Relaxed structures: LiAsSe2

Films of LiAsSe2 with (110) faces were cut to different thicknesses. Each has the bulk's composition, and bare surfaces. The in-plane lattice was held at the bulk's, and all atoms relaxed.

The (110) surface of LiAsSe2 (C2/m), 5.4 Å film, relaxed in PBEsol (GPAW):
8
Lattice="5.5668 -0.0175 0 -0.1985 5.4325 0 0 0 15.7184" pbc="T T F"
Se 0.045 1.401 6.321
Se 2.7 4.132 6.59
As 3.293 1.279 6.679
Li -0.057 4.101 6.781
Li 0.221 1.408 8.938
As 2.438 4.212 9.039
Se 3.031 1.36 9.128
Se 0.119 4.108 9.397

The (110) surface of LiAsSe2 (C2/m), 10.8 Å film, relaxed in PBEsol (GPAW):
16
Lattice="5.5668 -0.0175 0 -0.1985 5.4325 0 0 0 21.1273" pbc="T T F"
Se -0.039 1.441 6.337
Se 2.634 4.24 6.505
As 3.214 1.305 6.648
Li -0.128 4.145 6.649
As 2.368 4.044 8.961
Li 0.104 1.392 9.119
Se 2.856 1.527 9.1
Se 0.025 4.108 9.256
Se 0.321 1.439 11.871
Se 3.056 4.003 12.027
Li 0.242 4.155 12.008
As 3.545 1.486 12.166
Li 0.474 1.402 14.478
As 2.699 4.225 14.48
Se 3.279 1.29 14.622
Se 0.385 4.107 14.79

The (110) surface of LiAsSe2 (C2/m), 16.2 Å film, relaxed in PBEsol (GPAW):
24
Lattice="5.5668 -0.0175 0 -0.1985 5.4325 0 0 0 26.5362" pbc="T T F"
Se 5.478 1.414 6.31
Se 2.589 4.231 6.482
As 3.167 1.288 6.631
Li 5.393 4.119 6.608
As 2.319 4.046 8.947
Li 0.066 1.388 9.102
Se 2.819 1.517 9.09
Se -0.029 4.104 9.212
Se 0.285 1.448 11.871
Li 0.153 4.152 11.911
Se 2.938 4.177 11.953
As 3.52 1.336 12.091
As 2.574 4.232 14.445
Li 0.375 1.434 14.625
Se 3.156 1.391 14.584
Se 0.243 4.137 14.665
Se 0.557 1.482 17.324
Se 3.275 4.051 17.446
Li 0.462 4.198 17.435
As 3.775 1.523 17.589
Li 0.701 1.449 19.929
As 2.927 4.281 19.905
Se 3.505 1.337 20.054
Se 0.616 4.154 20.226
